Relaxed structures: Be2Sn2PAs3

In Be2Sn2PAs3, a fraction x of the Sn atoms was replaced by Pb. Every composition used one cell of 8 atoms with 2 of these sites, and the atoms and the lattice relaxed.

Be2Sn2PAs3 (C2), relaxed in PBEsol (ABINIT):
{"group": "C2", "cell": {"a": 12.422, "b": 5.529, "c": 5.527, "beta": 116.25}, "sites": [["As", "2a", 0, 0.7983, 0], ["As", "4c", 0.2499, 0.743, 0.6907], ["Be", "4c", 0.1212, 0.9993, 0.3805], ["P", "2b", 0, 0.1913, 0.5], ["Sn", "4c", 0.1241, 0.4866, 0.8698]]}

Be2SnPbPAs3 (P1), relaxed in PBEsol (ABINIT):
8
Lattice="6.268 -2.7833 0.0055 6.2681 2.7835 0.0092 -2.4609 0.0033 4.993" pbc="T T T"
As 6.22 1.702 0.029
Sn 4.392 -0.075 0.653
As 2.386 1.305 1.606
Be 0.576 -0.002 1.899
P 5.027 -1.755 2.45
Be 9.494 -0.001 3.102
As 1.48 -1.383 3.427
Pb 5.688 -0.07 4.36

Be2SnPbPAs3 (P1), relaxed in r2SCAN (VASP):
8
Lattice="6.2949 -2.8022 0.0005 6.2959 2.8043 0.003 -2.4761 0.0019 5.028" pbc="T T T"
As 6.25 1.69 0.023
Sn 4.412 -0.074 0.654
As 2.404 1.319 1.588
Be 0.579 -0.003 1.911
P 5.047 -1.746 2.464
Be 9.531 -0.001 3.114
As 1.47 -1.396 3.472
Pb 5.708 -0.07 4.383

Be2Pb2PAs3 (C2), relaxed in PBEsol (ABINIT):
{"group": "C2", "cell": {"a": 12.648, "b": 5.605, "c": 5.609, "beta": 116.12}, "sites": [["As", "2a", 0, 0.8132, 0], ["As", "4c", 0.2496, 0.7423, 0.6739], ["Be", "4c", 0.1205, 0.9995, 0.3808], ["P", "2b", 0, 0.1772, 0.5], ["Pb", "4c", 0.1249, 0.4867, 0.8719]]}

Be2Pb2PAs3 (C2), relaxed in r2SCAN (VASP):
{"group": "C2", "cell": {"a": 12.694, "b": 5.651, "c": 5.65, "beta": 116.16}, "sites": [["As", "2a", 0, 0.8086, 0], ["As", "4c", 0.2497, 0.7428, 0.6795], ["Be", "4c", 0.1207, 0.9993, 0.3807], ["P", "2b", 0, 0.1811, 0.5], ["Pb", "4c", 0.1247, 0.4868, 0.8715]]}
